Relaxed structures: Pt2Pd3Cu

One point defect at a time was put into Pt2Pd3Cu: Pt vacancy; N interstitial. The perfect cell has 54 atoms. Its lattice was held, and the atoms relaxed.

A neutral Pt vacancy in Pt2Pd3Cu (P4/mmm), 54-atom cell, relaxed in r2SCAN:
{"group": "P4mm", "cell": {"a": 8.272, "c": 11.414}, "sites": [["Cu", "1a", 0, 0, 0.4978], ["Cu", "4d", 0.3308, 0.3308, 0.4988], ["Cu", "4e", 0, 0.3308, 0.4986], ["Pd", "1b", 0.5, 0.5, 0.0005], ["Pd", "1b", 0.5, 0.5, 0.3491], ["Pd", "1b", 0.5, 0.5, 0.649], ["Pd", "4d", 0.1643, 0.1643, 0.0055], ["Pd", "4d", 0.1643, 0.1643, 0.3419], ["Pd", "4d", 0.1661, 0.1661, 0.6534], ["Pd", "4f", 0.1658, 0.5, 0.6521], ["Pd", "4f", 0.1659, 0.5, 0.3463], ["Pd", "4f", 0.1665, 0.5, 0.0012], ["Pt", "1a", 0, 0, 0.8311], ["Pt", "4d", 0.3328, 0.3328, 0.1731], ["Pt", "4d", 0.3337, 0.3337, 0.8271], ["Pt", "4e", 0, 0.329, 0.172], ["Pt", "4e", 0, 0.3318, 0.8301]]}

A neutral Pt vacancy in Pt2Pd3Cu (P4/mmm), 54-atom cell, relaxed in PBEsol:
{"group": "P4mm", "cell": {"a": 8.238, "c": 11.269}, "sites": [["Cu", "1a", 0, 0, 0.4981], ["Cu", "4d", 0.331, 0.331, 0.4988], ["Cu", "4e", 0, 0.331, 0.4986], ["Pd", "1b", 0.5, 0.5, 0.0006], ["Pd", "1b", 0.5, 0.5, 0.348], ["Pd", "1b", 0.5, 0.5, 0.6503], ["Pd", "4d", 0.1641, 0.1641, 0.3415], ["Pd", "4d", 0.1642, 0.1642, 0.0051], ["Pd", "4d", 0.1662, 0.1662, 0.6541], ["Pd", "4f", 0.1658, 0.5, 0.6528], ["Pd", "4f", 0.1659, 0.5, 0.3457], ["Pd", "4f", 0.1664, 0.5, 0.0012], ["Pt", "1a", 0, 0, 0.8308], ["Pt", "4d", 0.3326, 0.3326, 0.173], ["Pt", "4d", 0.3336, 0.3336, 0.8273], ["Pt", "4e", 0, 0.329, 0.1721], ["Pt", "4e", 0, 0.3321, 0.8298]]}

A neutral N interstitial in Pt2Pd3Cu (P4/mmm), 54-atom cell, relaxed in r2SCAN:
{"group": "Pmm2", "cell": {"a": 8.272, "b": 8.272, "c": 11.414}, "sites": [["Cu", "1c", 0.5, 0, 0.4965], ["Cu", "2e", 0.1652, 0, 0.4983], ["Cu", "2h", 0.5, 0.3368, 0.4969], ["Cu", "4i", 0.1655, 0.3351, 0.4981], ["N", "1a", 0, 0, 0.905], ["Pd", "1b", 0, 0.5, 0.002], ["Pd", "1b", 0, 0.5, 0.3476], ["Pd", "1b", 0, 0.5, 0.6512], ["Pd", "2f", 0.3338, 0.5, 0.9993], ["Pd", "2f", 0.3339, 0.5, 0.6497], ["Pd", "2f", 0.3341, 0.5, 0.349], ["Pd", "2g", 0, 0.1667, 0.3471], ["Pd", "2g", 0, 0.1692, 0.6487], ["Pd", "2g", 0, 0.1777, 0.0089], ["Pd", "4i", 0.3336, 0.1671, 0.9991], ["Pd", "4i", 0.3337, 0.1671, 0.3483], ["Pd", "4i", 0.336, 0.1697, 0.6445], ["Pt", "1c", 0.5, 0, 0.172], ["Pt", "1c", 0.5, 0, 0.8221], ["Pt", "2e", 0.1698, 0, 0.1753], ["Pt", "2e", 0.1864, 0, 0.8113], ["Pt", "2h", 0.5, 0.3331, 0.8253], ["Pt", "2h", 0.5, 0.3338, 0.1731], ["Pt", "4i", 0.1675, 0.3355, 0.8254], ["Pt", "4i", 0.1692, 0.3357, 0.1759]]}

A neutral N interstitial in Pt2Pd3Cu (P4/mmm), 54-atom cell, relaxed in PBEsol:
{"group": "Pmm2", "cell": {"a": 8.238, "b": 8.238, "c": 11.269}, "sites": [["Cu", "1c", 0.5, 0, 0.4965], ["Cu", "2e", 0.1652, 0, 0.4984], ["Cu", "2h", 0.5, 0.3371, 0.4969], ["Cu", "4i", 0.1655, 0.3352, 0.4981], ["N", "1a", 0, 0, 0.9057], ["Pd", "1b", 0, 0.5, 0.0019], ["Pd", "1b", 0, 0.5, 0.3469], ["Pd", "1b", 0, 0.5, 0.652], ["Pd", "2f", 0.3338, 0.5, 0.6507], ["Pd", "2f", 0.3338, 0.5, 0.9992], ["Pd", "2f", 0.3341, 0.5, 0.348], ["Pd", "2g", 0, 0.1667, 0.3465], ["Pd", "2g", 0, 0.1691, 0.6495], ["Pd", "2g", 0, 0.1787, 0.009], ["Pd", "4i", 0.3336, 0.167, 0.9991], ["Pd", "4i", 0.3337, 0.1671, 0.3476], ["Pd", "4i", 0.3361, 0.17, 0.645], ["Pt", "1c", 0.5, 0, 0.172], ["Pt", "1c", 0.5, 0, 0.822], ["Pt", "2e", 0.1695, 0, 0.1749], ["Pt", "2e", 0.1865, 0, 0.8114], ["Pt", "2h", 0.5, 0.3329, 0.8254], ["Pt", "2h", 0.5, 0.3336, 0.1729], ["Pt", "4i", 0.1673, 0.3351, 0.8255], ["Pt", "4i", 0.1693, 0.3357, 0.1759]]}
